Relaxed structures: Ba2SrO3

The amount of Br in Ba2SrO3 was varied, by putting it in place of one O atom (site 2 of 2) in cells of 30 and 12 atoms. In each cell the atoms and the lattice relaxed.

Ba2SrO3 (Immm), relaxed in r2SCAN+D3(BJ):
{"group": "Immm", "cell": {"a": 3.798, "b": 5.396, "c": 11.514}, "sites": [["Ba", "4i", 0, 0, 0.3344], ["O", "2d", 0, 0.5, 0], ["O", "4j", 0, 0.5, 0.3461], ["Sr", "2a", 0, 0, 0]]}

Br substituting for O (site 2 of 2) in Ba2SrO3 (Immm), 6.67% Br, relaxed in r2SCAN:
30
Lattice="5.7805 2.74 -5.8478 5.7805 2.74 5.8478 7.7254 -5.518 0" pbc="T T T"
O 9.592 0.023 -5.791
O 11.605 -2.789 -4.119
O 7.717 2.856 -4.07
Ba 11.553 -0.074 -3.893
Ba 7.671 0.316 -3.882
Ba 13.512 -2.708 -1.871
Ba 9.638 2.732 -1.925
Ba 9.811 -2.833 -1.752
O 5.766 -0.001 -1.785
O 9.579 -0.02 -1.845
O 13.5 -0.027 -1.805
Sr 15.666 -0.11 -0.154
Sr 11.335 0.057 -0.154
Sr 7.752 -5.44 -0.032
O 7.72 -2.767 -0.039
Sr 7.688 -0.093 -0.032
Sr 3.857 -0.008 -0.003
O 11.544 2.684 -0.033
O 7.731 2.781 -0.033
O 11.629 -2.816 0.057
O 9.615 -0.004 1.729
O 5.778 -0.131 1.778
Br 13.5 -0.027 1.806
Ba 9.638 2.732 1.942
Ba 9.668 -2.719 1.954
Ba 5.824 2.409 1.966
O 11.642 -2.773 4.003
Ba 7.708 -0.085 3.977
Ba 11.41 0.039 4.096
O 7.729 2.726 4.063

Br substituting for O (site 2 of 2) in Ba2SrO3 (Immm), 6.67% Br, relaxed in PBEsol:
30
Lattice="5.7252 2.7133 -5.7876 5.7252 2.7133 5.7876 7.6517 -5.4647 0" pbc="T T T"
O 9.496 0.021 -5.729
O 11.494 -2.764 -4.075
O 7.644 2.83 -4.026
Ba 11.44 -0.075 -3.85
Ba 7.595 0.309 -3.837
Ba 9.546 2.706 -1.906
Ba 13.383 -2.681 -1.849
O 5.712 -0.006 -1.775
O 9.486 -0.021 -1.834
O 13.371 -0.027 -1.794
Ba 9.717 -2.805 -1.737
Sr 15.515 -0.108 -0.149
Sr 11.228 0.055 -0.149
Sr 7.678 -5.384 -0.031
O 7.646 -2.74 -0.044
Sr 7.615 -0.096 -0.031
Sr 3.82 -0.008 0
O 11.435 2.653 -0.034
O 7.656 2.758 -0.034
O 11.521 -2.788 0.059
O 9.524 -0.003 1.713
O 5.722 -0.132 1.762
Br 13.371 -0.027 1.792
Ba 9.578 -2.692 1.937
Ba 9.546 2.706 1.926
Ba 5.771 2.389 1.95
Ba 7.635 -0.086 3.939
O 11.532 -2.746 3.954
O 7.654 2.704 4.013
Ba 11.301 0.038 4.05

Br substituting for O (site 2 of 2) in Ba2SrO3 (Immm), 6.67% Br, relaxed in r2SCAN+D3(BJ):
30
Lattice="5.7554 2.7296 -5.8223 5.7554 2.7296 5.8223 7.6898 -5.493 0" pbc="T T T"
O 9.544 0.019 -5.76
O 11.554 -2.777 -4.098
O 7.683 2.852 -4.053
Ba 11.5 -0.075 -3.874
Ba 7.633 0.317 -3.864
Ba 13.452 -2.694 -1.868
Ba 9.596 2.723 -1.92
O 5.738 0 -1.778
O 9.533 -0.022 -1.841
O 13.44 -0.024 -1.792
Ba 9.771 -2.818 -1.746
Sr 15.593 -0.104 -0.154
Sr 11.288 0.056 -0.154
Sr 7.717 -5.414 -0.033
O 7.685 -2.753 -0.041
Sr 7.653 -0.092 -0.033
Sr 3.84 -0.007 -0.002
O 11.494 2.677 -0.033
O 7.697 2.769 -0.033
O 11.581 -2.796 0.062
O 9.571 0.001 1.724
O 5.753 -0.136 1.769
Br 13.44 -0.024 1.801
Ba 9.625 -2.702 1.948
Ba 9.596 2.723 1.936
Ba 5.802 2.399 1.959
O 11.592 -2.755 3.981
Ba 7.674 -0.083 3.955
O 7.697 2.716 4.044
Ba 11.355 0.041 4.077

Br substituting for O (site 2 of 2) in Ba2SrO3 (Immm), 6.67% Br, relaxed in HSE06:
30
Lattice="5.7769 2.7349 -5.8374 5.7769 2.7349 5.8374 7.7186 -5.5036 0" pbc="T T T"
O 9.594 0.029 -5.791
O 11.592 -2.776 -4.107
O 7.711 2.841 -4.058
Ba 11.546 -0.067 -3.889
Ba 7.67 0.316 -3.875
Ba 13.504 -2.696 -1.857
Ba 9.631 2.728 -1.918
O 5.765 -0.003 -1.787
O 9.58 -0.013 -1.84
O 13.491 -0.024 -1.82
Ba 9.798 -2.83 -1.75
Sr 15.663 -0.108 -0.149
Sr 11.319 0.061 -0.149
Sr 7.744 -5.428 -0.031
O 7.714 -2.759 -0.039
O 11.611 -2.811 0.046
Sr 7.683 -0.089 -0.031
Sr 3.854 -0.007 -0.004
O 11.537 2.68 -0.031
O 7.726 2.777 -0.031
O 9.613 -0.007 1.73
O 5.775 -0.119 1.779
Br 13.491 -0.024 1.801
Ba 9.659 -2.715 1.949
Ba 9.631 2.728 1.937
Ba 5.816 2.405 1.963
O 11.625 -2.769 3.997
Ba 7.701 -0.086 3.98
Ba 11.407 0.048 4.088
O 7.721 2.724 4.05

Br substituting for O (site 2 of 2) in Ba2SrO3 (Immm), 16.7% Br, relaxed in r2SCAN:
12
Lattice="3.9237 5.6357 0 3.8832 -5.6073 0 -1.9618 -2.8178 -6.0385" pbc="T T T"
O 1.952 0.007 -5.957
O -0.01 -2.811 -4.421
Br 3.893 -2.797 -4.141
Ba 0.042 -0.33 -4.006
Ba 3.861 0.345 -4.006
O 1.952 0.007 -1.908
O 5.855 0.021 -1.798
Ba 1.854 -2.92 -1.722
Ba 2.049 2.934 -1.722
Sr 3.752 -0.087 -0.235
Sr 0.152 0.101 -0.235
O 3.893 -2.797 -0.04

Br substituting for O (site 2 of 2) in Ba2SrO3 (Immm), 16.7% Br, relaxed in PBEsol:
12
Lattice="3.882 5.5748 0 3.8446 -5.5484 0 -1.941 -2.7874 -5.9686" pbc="T T T"
O 1.932 0.007 -5.884
O -0.009 -2.781 -4.361
Br 3.854 -2.768 -4.088
Ba 0.041 -0.321 -3.957
Ba 3.822 0.334 -3.957
O 1.932 0.007 -1.895
O 5.795 0.02 -1.785
Ba 1.835 -2.889 -1.708
Ba 2.028 2.902 -1.708
Sr 3.715 -0.086 -0.228
Sr 0.149 0.099 -0.228
O 3.854 -2.768 -0.046

Br substituting for O (site 2 of 2) in Ba2SrO3 (Immm), 16.7% Br, relaxed in r2SCAN+D3(BJ):
12
Lattice="3.9067 5.6133 0 3.864 -5.5832 0 -1.9534 -2.8067 -6.0074" pbc="T T T"
O 1.943 0.008 -5.922
O -0.011 -2.799 -4.387
Br 3.875 -2.784 -4.122
Ba 0.038 -0.325 -3.982
Ba 3.848 0.34 -3.982
O 1.943 0.008 -1.902
O 5.828 0.023 -1.793
Ba 1.84 -2.902 -1.721
Ba 2.046 2.917 -1.721
Sr 3.736 -0.087 -0.233
Sr 0.149 0.102 -0.233
O 3.875 -2.784 -0.039

Br substituting for O (site 2 of 2) in Ba2SrO3 (Immm), 16.7% Br, relaxed in HSE06:
12
Lattice="3.9262 5.6307 0 3.8896 -5.605 0 -1.9631 -2.8154 -6.0359" pbc="T T T"
O 1.954 0.006 -5.966
O -0.009 -2.809 -4.416
Br 3.899 -2.796 -4.132
Ba 0.052 -0.333 -4.011
Ba 3.856 0.346 -4.011
O 1.954 0.006 -1.906
O 5.862 0.019 -1.796
Ba 1.866 -2.928 -1.709
Ba 5.931 -2.664 -1.709
Sr 3.755 -0.087 -0.238
Sr 0.153 0.1 -0.238
O 3.899 -2.796 -0.049
